Relaxed structures: Ta3In

One point defect at a time was put into Ta3In: Ta-on-In antisite; Ta vacancy; In-on-Ta antisite. The perfect cell has 32 atoms. Its lattice was held, and the atoms relaxed.

Ta3In (Pm-3n), relaxed in r2SCAN+SOC:
{"group": "Pm-3n", "cell": {"a": 5.297}, "sites": [["In", "2a", 0, 0, 0], ["Ta", "6d", 0, 0.25, 0.5]]}

A neutral Ta-on-In antisite in Ta3In (Pm-3n), 32-atom cell, relaxed in r2SCAN:
{"group": "Im-3", "cell": {"a": 10.598}, "sites": [["In", "6b", 0, 0, 0.5], ["In", "8c", 0.25, 0.25, 0.25], ["Ta", "2a", 0, 0, 0], ["Ta", "24g", 0, 0.1245, 0.2457], ["Ta", "24g", 0, 0.3761, 0.2491]]}

A neutral Ta-on-In antisite in Ta3In (Pm-3n), 32-atom cell, relaxed in PBEsol:
{"group": "Im-3", "cell": {"a": 10.527}, "sites": [["In", "6b", 0, 0, 0.5], ["In", "8c", 0.25, 0.25, 0.25], ["Ta", "2a", 0, 0, 0], ["Ta", "24g", 0, 0.1244, 0.246], ["Ta", "24g", 0, 0.376, 0.2491]]}

A neutral Ta-on-In antisite in Ta3In (Pm-3n), 32-atom cell, relaxed in r2SCAN+SOC:
{"group": "Im-3", "cell": {"a": 10.593}, "sites": [["In", "6b", 0, 0, 0.5], ["In", "8c", 0.25, 0.25, 0.25], ["Ta", "2a", 0, 0, 0], ["Ta", "24g", 0, 0.1245, 0.2458], ["Ta", "24g", 0, 0.3761, 0.2492]]}

A neutral Ta vacancy in Ta3In (Pm-3n), 32-atom cell, relaxed in r2SCAN:
{"group": "I-4m2", "cell": {"a": 10.598, "c": 10.598}, "sites": [["In", "8i", 0, 0.2535, 0.3734], ["In", "8i", 0, 0.2537, 0.8686], ["Ta", "2a", 0, 0, 0], ["Ta", "2b", 0, 0, 0.5], ["Ta", "2c", 0, 0.5, 0.25], ["Ta", "4e", 0, 0, 0.248], ["Ta", "4f", 0, 0.5, 0.5108], ["Ta", "16j", 0.1236, 0.2498, 0.1217], ["Ta", "16j", 0.1275, 0.2433, 0.6189]]}

A neutral Ta vacancy in Ta3In (Pm-3n), 32-atom cell, relaxed in PBEsol:
{"group": "I-4m2", "cell": {"a": 10.527, "c": 10.527}, "sites": [["In", "8i", 0, 0.253, 0.3721], ["In", "8i", 0, 0.2556, 0.8681], ["Ta", "2a", 0, 0, 0], ["Ta", "2b", 0, 0, 0.5], ["Ta", "2c", 0, 0.5, 0.25], ["Ta", "4e", 0, 0, 0.2467], ["Ta", "4f", 0, 0.5, 0.5073], ["Ta", "16j", 0.1245, 0.2491, 0.1213], ["Ta", "16j", 0.1264, 0.2433, 0.6185]]}

A neutral Ta vacancy in Ta3In (Pm-3n), 32-atom cell, relaxed in r2SCAN+SOC:
{"group": "I-4m2", "cell": {"a": 10.593, "c": 10.593}, "sites": [["In", "8i", 0, 0.2535, 0.8735], ["In", "8i", 0, 0.2536, 0.3687], ["Ta", "2a", 0, 0, 0], ["Ta", "2b", 0, 0, 0.5], ["Ta", "2d", 0, 0.5, 0.75], ["Ta", "4e", 0, 0, 0.2519], ["Ta", "4f", 0, 0.5, 0.0114], ["Ta", "16j", 0.1235, 0.2498, 0.6217], ["Ta", "16j", 0.1274, 0.2435, 0.1191]]}

A neutral In-on-Ta antisite in Ta3In (Pm-3n), 32-atom cell, relaxed in r2SCAN:
{"group": "I-4m2", "cell": {"a": 10.598, "c": 10.598}, "sites": [["In", "2d", 0, 0.5, 0.75], ["In", "8i", 0, 0.2477, 0.8755], ["In", "8i", 0, 0.2498, 0.3718], ["Ta", "2a", 0, 0, 0], ["Ta", "2b", 0, 0, 0.5], ["Ta", "2c", 0, 0.5, 0.25], ["Ta", "4e", 0, 0, 0.2482], ["Ta", "4f", 0, 0.5, 0.0102], ["Ta", "16j", 0.1256, 0.2458, 0.6185], ["Ta", "16j", 0.1259, 0.2504, 0.1226]]}

A neutral In-on-Ta antisite in Ta3In (Pm-3n), 32-atom cell, relaxed in PBEsol:
{"group": "I-4m2", "cell": {"a": 10.527, "c": 10.527}, "sites": [["In", "2d", 0, 0.5, 0.75], ["In", "8i", 0, 0.2479, 0.8756], ["In", "8i", 0, 0.2499, 0.3718], ["Ta", "2a", 0, 0, 0], ["Ta", "2b", 0, 0, 0.5], ["Ta", "2c", 0, 0.5, 0.25], ["Ta", "4e", 0, 0, 0.2478], ["Ta", "4f", 0, 0.5, 0.0099], ["Ta", "16j", 0.1253, 0.2458, 0.6188], ["Ta", "16j", 0.126, 0.2503, 0.1229]]}

A neutral In-on-Ta antisite in Ta3In (Pm-3n), 32-atom cell, relaxed in r2SCAN+SOC:
{"group": "I-4m2", "cell": {"a": 10.593, "c": 10.593}, "sites": [["In", "2d", 0, 0.5, 0.75], ["In", "8i", 0, 0.2477, 0.8754], ["In", "8i", 0, 0.2498, 0.3719], ["Ta", "2a", 0, 0, 0], ["Ta", "2b", 0, 0, 0.5], ["Ta", "2c", 0, 0.5, 0.25], ["Ta", "4e", 0, 0, 0.2483], ["Ta", "4f", 0, 0.5, 0.0097], ["Ta", "16j", 0.1255, 0.2459, 0.6187], ["Ta", "16j", 0.1259, 0.2505, 0.1225]]}
